Relaxed structures: YCu5

In YCu5, every Y atom was replaced by Ca or La. Each began in the structure of YCu5, and the atoms and the lattice relaxed within its symmetry.

YCu5 (P6/mmm), relaxed in AM05 (SIESTA):
{"group": "P6/mmm", "cell": {"a": 4.941, "c": 4.023}, "sites": [["Cu", "2c", "1/3", "2/3", 0], ["Cu", "3g", 0, 0.5, 0.5], ["Y", "1a", 0, 0, 0]]}

CaCu5 (P6/mmm), relaxed in AM05 (SIESTA):
{"group": "P6/mmm", "cell": {"a": 5.025, "c": 3.981}, "sites": [["Ca", "1a", 0, 0, 0], ["Cu", "2c", "1/3", "2/3", 0], ["Cu", "3g", 0, 0.5, 0.5]]}

LaCu5 (P6/mmm), relaxed in AM05 (SIESTA):
{"group": "P6/mmm", "cell": {"a": 5.073, "c": 4.036}, "sites": [["Cu", "2c", "1/3", "2/3", 0], ["Cu", "3g", 0, 0.5, 0.5], ["La", "1a", 0, 0, 0]]}

CaCu5 (P6/mmm), held on the lattice of YCu5, relaxed in AM05 (SIESTA):
{"group": "P6/mmm", "cell": {"a": 4.941, "c": 4.023}, "sites": [["Ca", "1a", 0, 0, 0], ["Cu", "2c", "1/3", "2/3", 0], ["Cu", "3g", 0, 0.5, 0.5]]}
